Trigonal Mg4HfSiO8 from first principles

This crystal was modelled from Zn4SnSiO8 (P3m1; itself made from Mg2SiO4 by substitution) by replacing Zn by Mg, then replacing Sn by Hf.

The geometry is from HSE06 (VASP, 520 eV cutoff) under symmetry constraints. Single-point runs followed with rSCAN (GPAW). Values from r2SCAN (VASP) follow a separate relaxation.

Computing times, on virtual CPUs of a shared Intel Xeon server
Method | k-points | One run
HSE06 (VASP) | 2×2×3 | not given
r2SCAN (VASP) | 5×5×6 | not given
rSCAN (GPAW) | 5×5×6 | 5.9 min on 6 CPUs
rMS-RPBEl (VASP) | 5×5×6 | not given
DD-r2SCANH (VASP) | 3×3×3 | not given
HSE06+BSE (VASP) | 5×5×5 | not given
One run is the wall time to compute the 14-atom cell from scratch, at fixed geometry with those k-points, plus any analysis of its bands, orbitals and charges, which differs between methods. One run of DD-r2SCANH (VASP) leaves out the run for its permittivity. Semilocal runs correct the energies, forces and stresses of HSE06 (VASP) for a coarse k-mesh, and a single run's time leaves them out. The time of a method with +BSE in its name includes its semilocal bands and screening, but not the run whose gap it borrows.

Optical values are for the mean permittivity over polarisations, from direct transitions, broadened by 0.1 eV or more, and lack excitons, local fields and phonons. They have a k-mesh of their own (8×8×10), which can leave them a few per cent off. For HSE06 they come from its own bands, often on a coarser mesh. The onset of absorption is not the band gap. In tests on known crystals, it was typically 23% too low in PBEsol and 8% too low in r2SCAN, but 9% too high with the hybrid HSE06. In tests on transparent crystals, the index at 589 nm was typically 11% too high in PBEsol and 6% too high in r2SCAN, and 3 or 4% off with the hybrid HSE06. The HSE06 k-mesh is coarse, which can put its gap about 0.1 eV off.

The crystal is trigonal (P3m1). Its primitive cell in extended XYZ format, in Å:
14
Lattice="5.222 0 -3.0149 -5.222 0 -3.0149 0 5.0366 0" pbc="T T T"
O -1.741 1.692 -3.015
O 3.225 1.08 -3.015
O 1.741 3.749 -3.015
O 0.999 1.08 -4.3
O 0.999 1.08 -1.729
O -3.413 3.821 -3.015
O -0.904 3.821 -1.567
O -0.904 3.821 -4.463
Si 1.741 0.36 -3.015
Mg 2.594 2.55 -1.538
Mg 2.594 2.55 -4.492
Mg 0 4.823 0
Mg 0.035 2.55 -3.015
Hf -1.741 4.798 -3.015

Property | Method and value
Band gap (eV) | HSE06 gives 5.97, r2SCAN gives 4.99, rSCAN gives 5.02
Formation energy (eV/atom) | HSE06 gives −2.923, r2SCAN gives −3.081
Volume per atom (Å³) | HSE06 gives 11.33, r2SCAN gives 11.25
Onset of strong absorption (10 per μm), in eV | HSE06 gives 7.45, r2SCAN gives 6.52
Reflectance at 589 nm (%) | HSE06 gives 6.6, r2SCAN gives 7.7

In HSE06 the gap is direct; the valence edge is mainly O p; the conduction edge is mainly O s and Mg s. The hybrid DD-r2SCANH in the program VASP disagrees on the band gap, giving 7.71 eV. Excitons were added by the Bethe-Salpeter equation (HSE06+BSE, in VASP), on r2SCAN bands moved rigidly to the gap of HSE06. In tests, such excitons' binding energies lay 10 to 90% above those of published calculations. The ions are held still. In a polar crystal their screening weakens the real binding, at times severalfold if it is well under 1 eV. The equation's k-mesh and limited bands can put its refractive index 5% off, or 10% near the absorption edge. HSE06's gap is often 1 to 3 eV too narrow in a wide-gap crystal, and about 1 eV in a thin film, which puts the excitons too low by as much, and an index up to 15% too high. In HSE06+BSE, the lowest direct exciton's binding energy is 0.82 eV and the mean refractive index at 589 nm is 1.78. The binding energy counts from the smallest direct gap, and that exciton is dark or weak.